Relaxed structures: Au3Ag12In

One point defect at a time was put into Au3Ag12In: Ag vacancy (site 1 of 5); Ag vacancy (site 5 of 5); Au vacancy (site 1 of 2). The perfect cell has 32 atoms. Its lattice was held, and the atoms relaxed.

Au3Ag12In (P4/mmm), relaxed in r2SCAN:
{"group": "P4/mmm", "cell": {"a": 4.143, "c": 16.379}, "sites": [["Ag", "1a", 0, 0, 0], ["Ag", "1b", 0, 0, 0.5], ["Ag", "2g", 0, 0, 0.247], ["Ag", "4i", 0, 0.5, 0.1233], ["Ag", "4i", 0, 0.5, 0.371], ["Au", "1c", 0.5, 0.5, 0], ["Au", "2h", 0.5, 0.5, 0.2466], ["In", "1d", 0.5, 0.5, 0.5]]}

Au3Ag12In (P4/mmm), relaxed in PBEsol:
{"group": "P4/mmm", "cell": {"a": 4.096, "c": 16.174}, "sites": [["Ag", "1a", 0, 0, 0], ["Ag", "1b", 0, 0, 0.5], ["Ag", "2g", 0, 0, 0.2471], ["Ag", "4i", 0, 0.5, 0.1233], ["Ag", "4i", 0, 0.5, 0.3711], ["Au", "1c", 0.5, 0.5, 0], ["Au", "2h", 0.5, 0.5, 0.2465], ["In", "1d", 0.5, 0.5, 0.5]]}

A neutral Ag vacancy (site 1 of 5) in Au3Ag12In (P4/mmm), 32-atom cell, relaxed in r2SCAN:
{"group": "I4/mmm", "cell": {"a": 5.859, "c": 32.757}, "sites": [["Ag", "2b", 0, 0, 0.5], ["Ag", "4e", 0, 0, 0.1227], ["Ag", "4e", 0, 0, 0.2496], ["Ag", "4e", 0, 0, 0.3778], ["Ag", "16m", 0.2464, 0.2464, 0.0598], ["Ag", "16m", 0.2495, 0.2495, 0.3153], ["Au", "4c", 0, 0.5, 0], ["Au", "8g", 0, 0.5, 0.1217], ["In", "4d", 0, 0.5, 0.25]]}

A neutral Ag vacancy (site 1 of 5) in Au3Ag12In (P4/mmm), 32-atom cell, relaxed in PBEsol:
{"group": "I4/mmm", "cell": {"a": 5.793, "c": 32.347}, "sites": [["Ag", "2b", 0, 0, 0.5], ["Ag", "4e", 0, 0, 0.1227], ["Ag", "4e", 0, 0, 0.2497], ["Ag", "4e", 0, 0, 0.3778], ["Ag", "16m", 0.2465, 0.2465, 0.0599], ["Ag", "16m", 0.2495, 0.2495, 0.3153], ["Au", "4c", 0, 0.5, 0], ["Au", "8g", 0, 0.5, 0.1217], ["In", "4d", 0, 0.5, 0.25]]}

A neutral Ag vacancy (site 5 of 5) in Au3Ag12In (P4/mmm), 32-atom cell, relaxed in r2SCAN:
31
Lattice="-4.143 4.143 0 -4.143 -4.143 0 4.143 0 16.3787" pbc="T T T"
Au -2.074 -2.072 0.018
Ag -4.143 0.002 0.018
Ag 0 -0.002 0.018
Au -2.069 2.072 0.018
Ag -4.143 -2.072 2.047
Ag -4.143 2.072 2.044
Ag -6.215 0 2.06
Ag -2.072 0 2.06
Au -2.067 -2.072 4.077
Ag -4.143 -0.061 4.101
Ag 0 0.061 4.101
Au -2.076 2.072 4.077
Ag -6.215 0 6.072
Ag -2.072 0 6.072
Ag -4.143 2.072 6.067
In -2.123 -2.072 8.1
In -2.02 2.072 8.1
Ag -4.143 0.012 8.165
Ag 0 -0.012 8.165
Ag 0 -2.072 10.281
Ag -2.072 0 10.283
Ag 2.072 0 10.283
Ag 0 2.072 10.254
Au -2.074 -2.072 12.326
Ag -4.143 -0.003 12.321
Ag 0 0.003 12.321
Au -2.069 2.072 12.326
Ag 0 -2.072 14.357
Ag -2.072 0 14.365
Ag 2.072 0 14.365
Ag 0 2.072 14.36

A neutral Ag vacancy (site 5 of 5) in Au3Ag12In (P4/mmm), 32-atom cell, relaxed in PBEsol:
31
Lattice="-4.096 4.096 0 -4.096 -4.096 0 4.096 0 16.1736" pbc="T T T"
Au -2.049 -2.048 0.019
Ag -4.096 0.002 0.018
Ag 0 -0.002 0.018
Au -2.047 2.048 0.019
Ag -4.096 -2.048 2.021
Ag -6.144 0 2.035
Ag -2.048 0 2.035
Ag -4.096 2.048 2.023
Au -2.051 -2.048 4.026
Ag -4.096 -0.052 4.049
Ag 0 0.052 4.049
Au -2.045 2.048 4.026
Ag -6.144 0 5.996
Ag -2.048 0 5.996
Ag -4.096 2.048 5.991
In -2.102 -2.048 7.998
In -1.994 2.048 7.998
Ag -4.096 0.017 8.061
Ag 0 -0.017 8.061
Ag -2.048 0 10.149
Ag 2.048 0 10.149
Ag 0 2.048 10.126
Ag 0 -2.048 10.154
Au -2.051 -2.048 12.174
Ag -4.096 -0.003 12.165
Ag 0 0.003 12.165
Au -2.045 2.048 12.174
Ag 0 -2.048 14.179
Ag -2.048 0 14.185
Ag 2.048 0 14.185
Ag 0 2.048 14.181

A neutral Au vacancy (site 1 of 2) in Au3Ag12In (P4/mmm), 32-atom cell, relaxed in r2SCAN:
{"group": "I4/mmm", "cell": {"a": 5.859, "c": 32.757}, "sites": [["Ag", "4c", 0, 0.5, 0], ["Ag", "4d", 0, 0.5, 0.25], ["Ag", "8g", 0, 0.5, 0.1223], ["Ag", "16m", 0.2479, 0.2479, 0.0603], ["Ag", "16m", 0.2492, 0.2492, 0.1849], ["Au", "2b", 0, 0, 0.5], ["Au", "4e", 0, 0, 0.1216], ["Au", "4e", 0, 0, 0.3766], ["In", "4e", 0, 0, 0.25]]}

A neutral Au vacancy (site 1 of 2) in Au3Ag12In (P4/mmm), 32-atom cell, relaxed in PBEsol:
{"group": "I4/mmm", "cell": {"a": 5.793, "c": 32.347}, "sites": [["Ag", "4c", 0, 0.5, 0], ["Ag", "4d", 0, 0.5, 0.25], ["Ag", "8g", 0, 0.5, 0.1222], ["Ag", "16m", 0.2477, 0.2477, 0.0603], ["Ag", "16m", 0.2495, 0.2495, 0.1849], ["Au", "2b", 0, 0, 0.5], ["Au", "4e", 0, 0, 0.1217], ["Au", "4e", 0, 0, 0.3769], ["In", "4e", 0, 0, 0.25]]}
